Relaxed structures: Mo3NiB3

In Mo3NiB3, one Mo atom in 18 (15-fold site) was replaced by Cr, Nb or Ta. All runs used one cell of 42 atoms, in which the atoms and the lattice relaxed.

Mo3NiB3 (Cmcm), relaxed in r2SCAN:
{"group": "Cmcm", "cell": {"a": 3.178, "b": 8.409, "c": 10.73}, "sites": [["B", "4c", 0, 0.2935, 0.75], ["B", "8f", 0, 0.4122, 0.6038], ["Mo", "4c", 0, 0.0007, 0.25], ["Mo", "8f", 0, 0.2869, 0.1085], ["Ni", "4a", 0, 0, 0]]}

Mo3NiB3 (Cmcm), relaxed in r2SCAN+rVV10:
{"group": "Cmcm", "cell": {"a": 3.173, "b": 8.393, "c": 10.711}, "sites": [["B", "4c", 0, 0.2934, 0.75], ["B", "8f", 0, 0.4123, 0.6037], ["Mo", "4c", 0, 0.0006, 0.25], ["Mo", "8f", 0, 0.287, 0.1084], ["Ni", "4a", 0, 0, 0]]}

Mo3NiB3 (Cmcm), relaxed in HSE06:
{"group": "Cmcm", "cell": {"a": 3.161, "b": 8.373, "c": 10.689}, "sites": [["B", "4c", 0, 0.2934, 0.75], ["B", "8f", 0, 0.4117, 0.6037], ["Mo", "4c", 0, 0.0004, 0.25], ["Mo", "8f", 0, 0.2865, 0.1089], ["Ni", "4a", 0, 0, 0]]}

Cr substituting for Mo (15-fold site) in Mo3NiB3 (Cmcm), 1 in 18, relaxed in r2SCAN:
{"group": "Amm2", "cell": {"a": 10.703, "b": 9.508, "c": 8.383}, "sites": [["B", "2a", 0, 0, 0.044], ["B", "2b", 0.5, 0, 0.6267], ["B", "4c", 0.1457, 0, 0.9231], ["B", "4c", 0.3534, 0, 0.746], ["B", "4d", 0, 0.1646, 0.5363], ["B", "4e", 0.5, 0.1668, 0.1268], ["B", "8f", 0.1432, 0.1647, 0.4183], ["B", "8f", 0.3535, 0.1667, 0.246], ["Cr", "2a", 0, 0, 0.3397], ["Mo", "2b", 0.5, 0, 0.3332], ["Mo", "4c", 0.1408, 0, 0.6185], ["Mo", "4c", 0.358, 0, 0.0467], ["Mo", "4d", 0, 0.1659, 0.8331], ["Mo", "4e", 0.5, 0.1664, 0.8328], ["Mo", "8f", 0.14, 0.1669, 0.1215], ["Mo", "8f", 0.3575, 0.1668, 0.5465], ["Ni", "4c", 0.2478, 0, 0.3327], ["Ni", "8f", 0.2494, 0.1666, 0.8339]]}

Cr substituting for Mo (15-fold site) in Mo3NiB3 (Cmcm), 1 in 18, relaxed in PBEsol:
{"group": "Amm2", "cell": {"a": 10.657, "b": 9.478, "c": 8.344}, "sites": [["B", "2a", 0, 0, 0.0448], ["B", "2b", 0.5, 0, 0.6261], ["B", "4c", 0.1458, 0, 0.9229], ["B", "4c", 0.3533, 0, 0.7461], ["B", "4d", 0, 0.1647, 0.5369], ["B", "4e", 0.5, 0.1667, 0.1263], ["B", "8f", 0.1433, 0.1648, 0.4182], ["B", "8f", 0.3534, 0.1666, 0.2461], ["Cr", "2a", 0, 0, 0.3403], ["Mo", "2b", 0.5, 0, 0.3332], ["Mo", "4c", 0.1409, 0, 0.6188], ["Mo", "4c", 0.358, 0, 0.0464], ["Mo", "4d", 0, 0.1657, 0.8331], ["Mo", "4e", 0.5, 0.1665, 0.8327], ["Mo", "8f", 0.1401, 0.1669, 0.1217], ["Mo", "8f", 0.3575, 0.1668, 0.5462], ["Ni", "4c", 0.2479, 0, 0.3326], ["Ni", "8f", 0.2494, 0.1666, 0.8338]]}

Cr substituting for Mo (15-fold site) in Mo3NiB3 (Cmcm), 1 in 18, relaxed in r2SCAN+rVV10:
{"group": "Amm2", "cell": {"a": 10.684, "b": 9.495, "c": 8.366}, "sites": [["B", "2a", 0, 0, 0.0442], ["B", "2b", 0.5, 0, 0.6266], ["B", "4c", 0.1458, 0, 0.9229], ["B", "4c", 0.3532, 0, 0.7462], ["B", "4d", 0, 0.1646, 0.5364], ["B", "4e", 0.5, 0.1668, 0.1267], ["B", "8f", 0.1433, 0.1646, 0.4182], ["B", "8f", 0.3534, 0.1666, 0.2462], ["Cr", "2a", 0, 0, 0.3396], ["Mo", "2b", 0.5, 0, 0.3333], ["Mo", "4c", 0.1409, 0, 0.6187], ["Mo", "4c", 0.358, 0, 0.0465], ["Mo", "4d", 0, 0.1659, 0.833], ["Mo", "4e", 0.5, 0.1665, 0.8329], ["Mo", "8f", 0.1401, 0.1669, 0.1216], ["Mo", "8f", 0.3575, 0.1668, 0.5463], ["Ni", "4c", 0.2479, 0, 0.3327], ["Ni", "8f", 0.2494, 0.1666, 0.8339]]}

Cr substituting for Mo (15-fold site) in Mo3NiB3 (Cmcm), 1 in 18, relaxed in HSE06:
{"group": "Amm2", "cell": {"a": 10.664, "b": 9.454, "c": 8.346}, "sites": [["B", "2a", 0, 0, 0.043], ["B", "2b", 0.5, 0, 0.6268], ["B", "4c", 0.1459, 0, 0.9234], ["B", "4c", 0.3533, 0, 0.7457], ["B", "4d", 0, 0.1643, 0.5362], ["B", "4e", 0.5, 0.1668, 0.1268], ["B", "8f", 0.1434, 0.1645, 0.4186], ["B", "8f", 0.3534, 0.1667, 0.2458], ["Cr", "2a", 0, 0, 0.3375], ["Mo", "2b", 0.5, 0, 0.3337], ["Mo", "4c", 0.1403, 0, 0.6181], ["Mo", "4c", 0.3585, 0, 0.0472], ["Mo", "4d", 0, 0.1663, 0.8328], ["Mo", "4e", 0.5, 0.1665, 0.8332], ["Mo", "8f", 0.1395, 0.1668, 0.1213], ["Mo", "8f", 0.358, 0.1667, 0.5469], ["Ni", "4c", 0.248, 0, 0.3328], ["Ni", "8f", 0.2494, 0.1667, 0.8341]]}

Nb substituting for Mo (15-fold site) in Mo3NiB3 (Cmcm), 1 in 18, relaxed in r2SCAN:
{"group": "Amm2", "cell": {"a": 10.742, "b": 9.549, "c": 8.424}, "sites": [["B", "2a", 0, 0, 0.0375], ["B", "2b", 0.5, 0, 0.6266], ["B", "4c", 0.1465, 0, 0.9205], ["B", "4c", 0.354, 0, 0.7451], ["B", "4d", 0, 0.1675, 0.5416], ["B", "4e", 0.5, 0.1666, 0.1267], ["B", "8f", 0.1467, 0.1677, 0.4223], ["B", "8f", 0.354, 0.1666, 0.2456], ["Mo", "2b", 0.5, 0, 0.3325], ["Mo", "4c", 0.1421, 0, 0.621], ["Mo", "4c", 0.3586, 0, 0.0466], ["Mo", "4d", 0, 0.1668, 0.8344], ["Mo", "4e", 0.5, 0.1668, 0.8322], ["Mo", "8f", 0.1427, 0.1668, 0.1199], ["Mo", "8f", 0.3587, 0.1667, 0.5463], ["Nb", "2a", 0, 0, 0.3308], ["Ni", "4c", 0.2515, 0, 0.3341], ["Ni", "8f", 0.2505, 0.1666, 0.833]]}

Nb substituting for Mo (15-fold site) in Mo3NiB3 (Cmcm), 1 in 18, relaxed in PBEsol:
{"group": "Amm2", "cell": {"a": 10.696, "b": 9.517, "c": 8.384}, "sites": [["B", "2a", 0, 0, 0.0378], ["B", "2b", 0.5, 0, 0.6261], ["B", "4c", 0.1466, 0, 0.9203], ["B", "4c", 0.3539, 0, 0.7454], ["B", "4d", 0, 0.1674, 0.5421], ["B", "4e", 0.5, 0.1666, 0.1262], ["B", "8f", 0.1469, 0.1677, 0.4221], ["B", "8f", 0.3539, 0.1666, 0.2458], ["Mo", "2b", 0.5, 0, 0.3325], ["Mo", "4c", 0.1421, 0, 0.6212], ["Mo", "4c", 0.3586, 0, 0.0464], ["Mo", "4d", 0, 0.1669, 0.8344], ["Mo", "4e", 0.5, 0.1668, 0.8322], ["Mo", "8f", 0.1427, 0.1667, 0.1201], ["Mo", "8f", 0.3587, 0.1667, 0.5461], ["Nb", "2a", 0, 0, 0.3309], ["Ni", "4c", 0.2515, 0, 0.3341], ["Ni", "8f", 0.2505, 0.1667, 0.833]]}

Nb substituting for Mo (15-fold site) in Mo3NiB3 (Cmcm), 1 in 18, relaxed in r2SCAN+rVV10:
{"group": "Amm2", "cell": {"a": 10.723, "b": 9.536, "c": 8.408}, "sites": [["B", "2a", 0, 0, 0.0376], ["B", "2b", 0.5, 0, 0.6265], ["B", "4c", 0.1466, 0, 0.9203], ["B", "4c", 0.3539, 0, 0.7453], ["B", "4d", 0, 0.1675, 0.5418], ["B", "4e", 0.5, 0.1666, 0.1266], ["B", "8f", 0.1469, 0.1677, 0.4221], ["B", "8f", 0.3539, 0.1666, 0.2457], ["Mo", "2b", 0.5, 0, 0.3327], ["Mo", "4c", 0.1422, 0, 0.6211], ["Mo", "4c", 0.3585, 0, 0.0464], ["Mo", "4d", 0, 0.1668, 0.8343], ["Mo", "4e", 0.5, 0.1668, 0.8323], ["Mo", "8f", 0.1428, 0.1668, 0.1201], ["Mo", "8f", 0.3586, "1/6", 0.5461], ["Nb", "2a", 0, 0, 0.3307], ["Ni", "4c", 0.2515, 0, 0.3341], ["Ni", "8f", 0.2505, 0.1667, 0.833]]}

Nb substituting for Mo (15-fold site) in Mo3NiB3 (Cmcm), 1 in 18, relaxed in HSE06:
{"group": "Amm2", "cell": {"a": 10.7, "b": 9.498, "c": 8.388}, "sites": [["B", "2a", 0, 0, 0.0379], ["B", "2b", 0.5, 0, 0.6265], ["B", "4c", 0.1466, 0, 0.9209], ["B", "4c", 0.3538, 0, 0.7447], ["B", "4d", 0, 0.1675, 0.542], ["B", "4e", 0.5, 0.1666, 0.1266], ["B", "8f", 0.1467, 0.1679, 0.4226], ["B", "8f", 0.3539, 0.1666, 0.2452], ["Mo", "2b", 0.5, 0, 0.3329], ["Mo", "4c", 0.1418, 0, 0.6206], ["Mo", "4c", 0.359, 0, 0.047], ["Mo", "4d", 0, 0.1667, 0.834], ["Mo", "4e", 0.5, 0.1668, 0.8326], ["Mo", "8f", 0.1424, 0.1668, 0.1196], ["Mo", "8f", 0.3591, 0.1667, 0.5465], ["Nb", "2a", 0, 0, 0.3304], ["Ni", "4c", 0.2515, 0, 0.3341], ["Ni", "8f", 0.2505, 0.1666, 0.833]]}

Ta substituting for Mo (15-fold site) in Mo3NiB3 (Cmcm), 1 in 18, relaxed in r2SCAN:
{"group": "Amm2", "cell": {"a": 10.74, "b": 9.549, "c": 8.422}, "sites": [["B", "2a", 0, 0, 0.0385], ["B", "2b", 0.5, 0, 0.6266], ["B", "4c", 0.1465, 0, 0.9208], ["B", "4c", 0.354, 0, 0.7451], ["B", "4d", 0, 0.1672, 0.5416], ["B", "4e", 0.5, 0.1667, 0.1267], ["B", "8f", 0.1464, 0.1675, 0.4218], ["B", "8f", 0.354, 0.1666, 0.2455], ["Mo", "2b", 0.5, 0, 0.3325], ["Mo", "4c", 0.142, 0, 0.621], ["Mo", "4c", 0.3586, 0, 0.0466], ["Mo", "4d", 0, 0.1667, 0.8347], ["Mo", "4e", 0.5, 0.1668, 0.8322], ["Mo", "8f", 0.1427, 0.1669, 0.12], ["Mo", "8f", 0.3587, 0.1666, 0.5462], ["Ni", "4c", 0.2514, 0, 0.3339], ["Ni", "8f", 0.2505, 0.1667, 0.833], ["Ta", "2a", 0, 0, 0.3307]]}

Ta substituting for Mo (15-fold site) in Mo3NiB3 (Cmcm), 1 in 18, relaxed in PBEsol:
{"group": "Amm2", "cell": {"a": 10.695, "b": 9.517, "c": 8.383}, "sites": [["B", "2a", 0, 0, 0.0386], ["B", "2b", 0.5, 0, 0.6261], ["B", "4c", 0.1466, 0, 0.9205], ["B", "4c", 0.3539, 0, 0.7453], ["B", "4d", 0, 0.1672, 0.5421], ["B", "4e", 0.5, 0.1667, 0.1262], ["B", "8f", 0.1466, 0.1675, 0.4218], ["B", "8f", 0.3539, 0.1666, 0.2457], ["Mo", "2b", 0.5, 0, 0.3325], ["Mo", "4c", 0.1421, 0, 0.6213], ["Mo", "4c", 0.3586, 0, 0.0463], ["Mo", "4d", 0, 0.1668, 0.8347], ["Mo", "4e", 0.5, 0.1668, 0.8322], ["Mo", "8f", 0.1428, 0.1669, 0.1201], ["Mo", "8f", 0.3587, 0.1666, 0.546], ["Ni", "4c", 0.2515, 0, 0.334], ["Ni", "8f", 0.2505, 0.1667, 0.833], ["Ta", "2a", 0, 0, 0.3307]]}

Ta substituting for Mo (15-fold site) in Mo3NiB3 (Cmcm), 1 in 18, relaxed in r2SCAN+rVV10:
{"group": "Amm2", "cell": {"a": 10.721, "b": 9.536, "c": 8.406}, "sites": [["B", "2a", 0, 0, 0.0386], ["B", "2b", 0.5, 0, 0.6265], ["B", "4c", 0.1467, 0, 0.9206], ["B", "4c", 0.3538, 0, 0.7453], ["B", "4d", 0, 0.1672, 0.5417], ["B", "4e", 0.5, 0.1667, 0.1265], ["B", "8f", 0.1465, 0.1675, 0.4217], ["B", "8f", 0.3539, 0.1666, 0.2457], ["Mo", "2b", 0.5, 0, 0.3326], ["Mo", "4c", 0.1421, 0, 0.6212], ["Mo", "4c", 0.3585, 0, 0.0464], ["Mo", "4d", 0, 0.1667, 0.8346], ["Mo", "4e", 0.5, 0.1668, 0.8323], ["Mo", "8f", 0.1428, 0.1669, 0.1202], ["Mo", "8f", 0.3586, 0.1666, 0.5461], ["Ni", "4c", 0.2514, 0, 0.3339], ["Ni", "8f", 0.2505, 0.1667, 0.833], ["Ta", "2a", 0, 0, 0.3307]]}

Ta substituting for Mo (15-fold site) in Mo3NiB3 (Cmcm), 1 in 18, relaxed in HSE06:
{"group": "Amm2", "cell": {"a": 10.699, "b": 9.5, "c": 8.388}, "sites": [["B", "2a", 0, 0, 0.0386], ["B", "2b", 0.5, 0, 0.6265], ["B", "4c", 0.1467, 0, 0.9211], ["B", "4c", 0.3538, 0, 0.7446], ["B", "4d", 0, 0.1674, 0.5421], ["B", "4e", 0.5, 0.1667, 0.1266], ["B", "8f", 0.1465, 0.1678, 0.4224], ["B", "8f", 0.3538, 0.1666, 0.2452], ["Mo", "2b", 0.5, 0, 0.3329], ["Mo", "4c", 0.1418, 0, 0.6207], ["Mo", "4c", 0.359, 0, 0.047], ["Mo", "4d", 0, 0.1666, 0.8343], ["Mo", "4e", 0.5, 0.1668, 0.8326], ["Mo", "8f", 0.1425, 0.167, 0.1195], ["Mo", "8f", 0.3592, 0.1666, 0.5464], ["Ni", "4c", 0.2515, 0, 0.334], ["Ni", "8f", 0.2506, 0.1666, 0.8329], ["Ta", "2a", 0, 0, 0.3302]]}
